Relaxed structures: CdZn3SnO6

In CdZn3SnO6, every Sn atom was replaced by Si, Ge or Pb. Each began in the structure of CdZn3SnO6, and the atoms and the lattice relaxed within its symmetry.

CdZn3SiO6 (R3m), unstable to distortion according to a learned potential, relaxed in r2SCAN (VASP):
{"group": "R3m", "cell": {"a": 3.185, "c": 42.776}, "sites": [["Cd", "3a", 0, 0, 0.1255], ["O", "3a", 0, 0, 0.0746], ["O", "3a", 0, 0, 0.2137], ["O", "3a", 0, 0, 0.3131], ["O", "3a", 0, 0, 0.6789], ["O", "3a", 0, 0, 0.8184], ["O", "3a", 0, 0, 0.943], ["Si", "3a", 0, 0, 0.9865], ["Zn", "3a", 0, 0, 0.259], ["Zn", "3a", 0, 0, 0.7241], ["Zn", "3a", 0, 0, 0.8633]]}

CdZn3SiO6 (R3m), unstable to distortion according to a learned potential, relaxed in PBEsol (VASP):
{"group": "R3m", "cell": {"a": 3.187, "c": 42.671}, "sites": [["Cd", "3a", 0, 0, 0.1255], ["O", "3a", 0, 0, 0.0746], ["O", "3a", 0, 0, 0.2134], ["O", "3a", 0, 0, 0.3132], ["O", "3a", 0, 0, 0.679], ["O", "3a", 0, 0, 0.8182], ["O", "3a", 0, 0, 0.9428], ["Si", "3a", 0, 0, 0.9868], ["Zn", "3a", 0, 0, 0.2589], ["Zn", "3a", 0, 0, 0.7244], ["Zn", "3a", 0, 0, 0.8632]]}

CdZn3GeO6 (R3m), unstable to distortion according to a learned potential, relaxed in r2SCAN (VASP):
{"group": "R3m", "cell": {"a": 3.267, "c": 42.51}, "sites": [["Cd", "3a", 0, 0, 0.1269], ["Ge", "3a", 0, 0, 0.9877], ["O", "3a", 0, 0, 0.075], ["O", "3a", 0, 0, 0.2119], ["O", "3a", 0, 0, 0.3119], ["O", "3a", 0, 0, 0.6806], ["O", "3a", 0, 0, 0.8178], ["O", "3a", 0, 0, 0.9399], ["Zn", "3a", 0, 0, 0.2581], ["Zn", "3a", 0, 0, 0.7267], ["Zn", "3a", 0, 0, 0.8636]]}

CdZn3GeO6 (R3m), unstable to distortion according to a learned potential, relaxed in PBEsol (VASP):
{"group": "R3m", "cell": {"a": 3.268, "c": 42.447}, "sites": [["Cd", "3a", 0, 0, 0.127], ["Ge", "3a", 0, 0, 0.988], ["O", "3a", 0, 0, 0.0751], ["O", "3a", 0, 0, 0.2116], ["O", "3a", 0, 0, 0.3118], ["O", "3a", 0, 0, 0.6808], ["O", "3a", 0, 0, 0.8177], ["O", "3a", 0, 0, 0.9396], ["Zn", "3a", 0, 0, 0.258], ["Zn", "3a", 0, 0, 0.7269], ["Zn", "3a", 0, 0, 0.8635]]}

CdZn3PbO6 (R3m), unstable to distortion according to a learned potential, relaxed in PBEsol (VASP):
{"group": "R3m", "cell": {"a": 3.455, "c": 41.799}, "sites": [["Cd", "3a", 0, 0, 0.8683], ["O", "3a", 0, 0, 0.0691], ["O", "3a", 0, 0, 0.1835], ["O", "3a", 0, 0, 0.3139], ["O", "3a", 0, 0, 0.6935], ["O", "3a", 0, 0, 0.7933], ["O", "3a", 0, 0, 0.9227], ["Pb", "3a", 0, 0, 0.0088], ["Zn", "3a", 0, 0, 0.1358], ["Zn", "3a", 0, 0, 0.2659], ["Zn", "3a", 0, 0, 0.7451]]}

CdZn3GeO6 (R3m), held on the lattice of CdZn3SnO6, relaxed in r2SCAN (VASP):
{"group": "R3m", "cell": {"a": 3.39, "c": 41.989}, "sites": [["Cd", "3a", 0, 0, 0.8719], ["Ge", "3a", 0, 0, 0.0131], ["O", "3a", 0, 0, 0.0604], ["O", "3a", 0, 0, 0.1827], ["O", "3a", 0, 0, 0.3202], ["O", "3a", 0, 0, 0.6884], ["O", "3a", 0, 0, 0.7883], ["O", "3a", 0, 0, 0.9253], ["Zn", "3a", 0, 0, 0.1358], ["Zn", "3a", 0, 0, 0.273], ["Zn", "3a", 0, 0, 0.741]]}

CdZn3GeO6 (R3m), held on the lattice of CdZn3SnO6, relaxed in PBEsol (VASP):
{"group": "R3m", "cell": {"a": 3.388, "c": 41.939}, "sites": [["Cd", "3a", 0, 0, 0.1281], ["Ge", "3a", 0, 0, 0.9872], ["O", "3a", 0, 0, 0.0747], ["O", "3a", 0, 0, 0.2115], ["O", "3a", 0, 0, 0.3116], ["O", "3a", 0, 0, 0.6799], ["O", "3a", 0, 0, 0.8172], ["O", "3a", 0, 0, 0.9393], ["Zn", "3a", 0, 0, 0.2591], ["Zn", "3a", 0, 0, 0.7272], ["Zn", "3a", 0, 0, 0.8642]]}
